Relaxed structures: GeSiP2

The amount of Se in a sheet of GeSiP2 was varied, by putting it in place of one P atom (site 5 of 6) in cells of 36, 24 and 12 atoms. In each cell the atoms and the in-plane lattice relaxed.

A sheet of GeSiP2, relaxed in PBE (GPAW):
12
Lattice="3.5958 0 0 -1.7979 10.5099 0 0 0 17.831" pbc="T T F"
P 1.798 2.443 6.493
P 0 5.769 7.332
P 1.798 9.624 7.271
Ge 0 3.421 7.659
Ge 1.798 0.519 7.877
Si 1.798 6.07 8.741
Ge 1.798 8.419 9.341
Si 0 3.469 10.077
Si 1.798 0.6 10.305
P 1.798 4.779 10.658
P 0 8.9 10.81
P 0 1.582 11.35

Se substituting for P (site 5 of 6) in a sheet of GeSiP2, 5.56% Se, relaxed in PBE (GPAW):
36
Lattice="-10.9059 0 0 5.453 -10.4923 0 0 0 17.831" pbc="T T F"
P 0 -8.064 6.491
P -3.629 -8.039 6.503
P 3.629 -8.039 6.503
P -5.453 -4.724 7.348
P -7.299 -0.885 7.262
P -3.607 -0.885 7.262
P 0 -0.874 7.289
P -1.803 -4.73 7.361
P 1.803 -4.73 7.361
Ge -5.453 -7.076 7.66
Ge -1.803 -7.087 7.67
Ge 1.803 -7.087 7.67
Ge 0 -10.003 7.846
Ge -3.638 -9.961 7.882
Ge 3.638 -9.961 7.882
Si -7.272 -4.485 8.74
Si -3.634 -4.485 8.74
Si 0 -4.439 8.764
Ge -7.415 -2.133 9.272
Ge -3.491 -2.133 9.272
Ge 0 -2.082 9.357
Si -5.453 -7.02 10.073
Si -1.8 -7.015 10.085
Si 1.8 -7.015 10.085
Si -3.628 -9.875 10.308
Si 3.628 -9.875 10.308
Si 0 -9.766 10.265
P -7.267 -5.745 10.66
P -3.639 -5.745 10.66
P 0 -5.73 10.681
P -9.086 -1.597 10.822
Se -5.453 -1.603 10.79
P -1.82 -1.597 10.822
P -5.453 -8.915 11.336
P -1.814 -8.91 11.358
P 1.814 -8.91 11.358

Se substituting for P (site 5 of 6) in a sheet of GeSiP2, 8.33% Se, relaxed in PBE (GPAW):
24
Lattice="1.8319 10.4536 0 -7.3326 0.001 0 0 0 17.831" pbc="T T F"
P -1.828 2.425 6.497
P -5.508 2.459 6.506
P -5.468 9.574 7.262
P -1.866 9.586 7.262
P -3.662 5.739 7.367
P -0.007 5.758 7.388
Ge -3.657 3.387 7.666
Ge -0.012 3.401 7.677
Ge -5.504 0.541 7.881
Ge -1.828 0.483 7.852
Si -5.487 5.978 8.754
Si -1.848 5.99 8.762
Ge -5.35 8.336 9.285
Ge -1.982 8.349 9.289
Si -3.653 3.46 10.083
Si -0.014 3.473 10.089
Si -5.502 0.635 10.31
Si -1.831 0.727 10.262
P -5.493 4.709 10.665
P -1.84 4.73 10.686
P -3.669 8.875 10.831
Se 0.003 8.854 10.768
P -3.658 1.562 11.345
P -0.009 1.571 11.345

Se substituting for P (site 5 of 6) in a sheet of GeSiP2, 16.7% Se, relaxed in PBE (GPAW):
12
Lattice="3.5715 0 0 -1.7858 10.8229 0 0 0 17.831" pbc="T T F"
P 1.786 2.401 6.521
P 0 5.82 7.232
P 1.786 9.881 7.329
Ge 0 3.462 7.63
Ge 1.786 0.486 7.913
Si 1.786 6.169 8.623
Ge 1.786 8.552 9.283
Si 0 3.633 10.042
Si 1.786 0.758 10.332
P 1.786 4.957 10.598
Se 0 9.363 11.05
P 0 1.767 11.362
